Relaxed structures: BaSrCa2Pt

One point defect at a time was put into BaSrCa2Pt: Ca-on-Ba antisite; B interstitial. The perfect cell has 30 atoms. Its lattice was held, and the atoms relaxed.

BaSrCa2Pt (P4/mmm), relaxed in r2SCAN:
{"group": "P4/mmm", "cell": {"a": 5.79, "c": 6.023}, "sites": [["Ba", "1a", 0, 0, 0], ["Ca", "2e", 0, 0.5, 0.5], ["Pt", "1d", 0.5, 0.5, 0.5], ["Sr", "1c", 0.5, 0.5, 0]]}

BaSrCa2Pt (P4/mmm), relaxed in r2SCAN+rVV10:
{"group": "P4/mmm", "cell": {"a": 5.759, "c": 5.989}, "sites": [["Ba", "1a", 0, 0, 0], ["Ca", "2e", 0, 0.5, 0.5], ["Pt", "1d", 0.5, 0.5, 0.5], ["Sr", "1c", 0.5, 0.5, 0]]}

A neutral Ca-on-Ba antisite in BaSrCa2Pt (P4/mmm), 30-atom cell, relaxed in r2SCAN:
{"group": "C2/m", "cell": {"a": 16.71, "b": 11.58, "c": 13.366, "beta": 110.46}, "sites": [["Ba", "2b", 0, 0.5, 0], ["Ba", "4i", 0.1656, 0.5, 0.6727], ["Ba", "4i", 0.1688, 0, 0.6651], ["Ca", "2a", 0, 0, 0], ["Ca", "4f", 0.25, 0.25, 0.5], ["Ca", "4i", 0.0817, 0, 0.3266], ["Ca", "4i", 0.0834, 0.5, 0.3346], ["Ca", "4i", 0.2455, 0, 0.9979], ["Ca", "8j", 0.0818, 0.2429, 0.8364], ["Pt", "4e", 0.25, 0.25, 0], ["Pt", "8j", 0.0833, 0.2502, 0.3333], ["Sr", "4h", 0, 0.2511, 0.5], ["Sr", "8j", 0.1635, 0.2455, 0.1634]]}

A neutral Ca-on-Ba antisite in BaSrCa2Pt (P4/mmm), 30-atom cell, relaxed in PBEsol:
{"group": "C2/m", "cell": {"a": 16.468, "b": 11.428, "c": 13.161, "beta": 110.32}, "sites": [["Ba", "2b", 0, 0.5, 0], ["Ba", "4i", 0.1656, 0.5, 0.6712], ["Ba", "4i", 0.1692, 0, 0.6665], ["Ca", "2a", 0, 0, 0], ["Ca", "4f", 0.25, 0.25, 0.5], ["Ca", "4i", 0.0818, 0, 0.3275], ["Ca", "4i", 0.0833, 0.5, 0.3341], ["Ca", "4i", 0.2461, 0, 0.9985], ["Ca", "8j", 0.082, 0.2437, 0.8361], ["Pt", "4e", 0.25, 0.25, 0], ["Pt", "8j", 0.0833, 0.2502, 0.3333], ["Sr", "4h", 0, 0.2501, 0.5], ["Sr", "8j", 0.1634, 0.2451, 0.1633]]}

A neutral Ca-on-Ba antisite in BaSrCa2Pt (P4/mmm), 30-atom cell, relaxed in r2SCAN+rVV10:
{"group": "C2/m", "cell": {"a": 16.618, "b": 11.518, "c": 13.291, "beta": 110.44}, "sites": [["Ba", "2b", 0, 0.5, 0], ["Ba", "4i", 0.1657, 0.5, 0.6731], ["Ba", "4i", 0.1686, 0, 0.665], ["Ca", "2a", 0, 0, 0], ["Ca", "4f", 0.25, 0.25, 0.5], ["Ca", "4i", 0.0818, 0, 0.3268], ["Ca", "4i", 0.0836, 0.5, 0.3347], ["Ca", "4i", 0.2455, 0, 0.9977], ["Ca", "8j", 0.0818, 0.2431, 0.8364], ["Pt", "4e", 0.25, 0.25, 0], ["Pt", "8j", 0.0833, 0.2502, 0.3334], ["Sr", "4h", 0, 0.2513, 0.5], ["Sr", "8j", 0.1636, 0.2457, 0.1635]]}

A neutral B interstitial in BaSrCa2Pt (P4/mmm), 30-atom cell, relaxed in r2SCAN:
31
Lattice="5.7898 5.7898 -6.0233 5.7898 -5.7898 -6.0233 -5.7898 0 -12.0467" pbc="T T T"
Ca 2.851 0.012 -21.012
Pt 2.841 2.848 -21.024
Ba 0.054 -5.727 -18.077
Ba 5.779 -0.062 -18.024
Sr 2.893 2.843 -18.016
Sr 2.714 -2.697 -17.873
Ba -0.132 0.097 -17.88
Ca 0.106 3.088 -15.118
Ca -0.05 -2.955 -14.974
Ca 5.742 -2.846 -14.965
Ca 8.674 0.027 -15.007
Ca 2.918 0.074 -14.976
Pt -2.901 2.844 -14.984
Pt 2.941 2.97 -15.004
Pt 2.85 -2.823 -14.913
B -1.745 1.748 -13.852
Ba -0.147 0.15 -12.147
Ba 5.774 0.021 -11.966
Sr 2.923 2.922 -12.001
Sr 2.809 -2.825 -11.946
Pt 2.851 -2.862 -8.959
Ca -0.005 -2.849 -8.993
Ca 5.706 -2.823 -8.953
Ca 2.823 0.036 -8.967
Pt 2.836 2.927 -9.013
Ca 5.732 2.879 -8.954
Ca -2.891 0.077 -8.943
Sr 2.878 -2.901 -5.962
Ba -0.039 0.071 -5.953
Sr 2.871 2.961 -6.03
Ca 2.717 -0.119 -3.053

A neutral B interstitial in BaSrCa2Pt (P4/mmm), 30-atom cell, relaxed in PBEsol:
31
Lattice="5.7142 5.7142 -5.9282 5.7142 -5.7142 -5.9282 -5.7142 0 -11.8563" pbc="T T T"
Ca 2.813 0.007 -20.681
Ba 0.061 -5.649 -17.795
Ba 5.702 -0.058 -17.729
Sr 2.858 2.818 -17.738
Sr 2.679 -2.661 -17.6
Ba -0.134 0.098 -17.587
Ca 0.102 3.056 -14.88
Ca 8.566 0.027 -14.767
Pt 2.906 2.94 -14.776
Ca -0.056 -2.902 -14.731
Pt 2.805 -2.777 -14.681
Ca 5.661 -2.803 -14.73
Ca 2.862 0.082 -14.736
Pt -2.854 2.801 -14.749
B -1.697 1.694 -13.613
Ba -0.13 0.135 -11.919
Sr 2.777 -2.794 -11.76
Ba 5.695 0.017 -11.775
Sr 2.874 2.887 -11.819
Pt 2.793 2.889 -8.874
Ca -0.001 -2.819 -8.848
Pt 2.82 -2.824 -8.819
Ca 5.641 -2.784 -8.816
Ca 2.797 0.035 -8.82
Ca -2.856 0.084 -8.811
Ca 5.651 2.834 -8.817
Pt 8.512 2.804 -8.841
Sr 2.84 -2.871 -5.871
Ba -0.043 0.066 -5.876
Sr 2.828 2.929 -5.934
Ca 2.67 -0.118 -3.013

A neutral B interstitial in BaSrCa2Pt (P4/mmm), 30-atom cell, relaxed in r2SCAN+rVV10:
31
Lattice="5.759 5.759 -5.9891 5.759 -5.759 -5.9891 -5.759 0 -11.9783" pbc="T T T"
Ca 2.834 0.01 -20.893
Ba 0.061 -5.694 -17.979
Ba 5.745 -0.068 -17.923
Sr 2.879 2.829 -17.916
Sr 2.693 -2.676 -17.775
Ba -0.134 0.101 -17.771
Ca 0.102 3.08 -15.039
Ca -0.053 -2.938 -14.886
Ca 5.709 -2.829 -14.88
Ca 8.63 0.026 -14.923
Ca 2.897 0.078 -14.889
Pt -2.882 2.828 -14.899
Pt 2.924 2.959 -14.922
Pt 2.832 -2.803 -14.83
B -1.724 1.729 -13.764
Ba -0.135 0.137 -12.06
Sr 2.795 -2.814 -11.879
Ba 5.741 0.02 -11.898
Sr 2.904 2.907 -11.935
Pt 2.818 2.911 -8.963
Ca -0.004 -2.838 -8.942
Pt 2.838 -2.848 -8.909
Ca 5.681 -2.806 -8.903
Ca 2.81 0.035 -8.914
Ca -2.875 0.08 -8.895
Pt 8.583 2.833 -8.928
Ca 5.7 2.861 -8.903
Sr 2.855 2.949 -5.994
Sr 2.865 -2.889 -5.929
Ba -0.04 0.068 -5.924
Ca 2.697 -0.116 -3.042
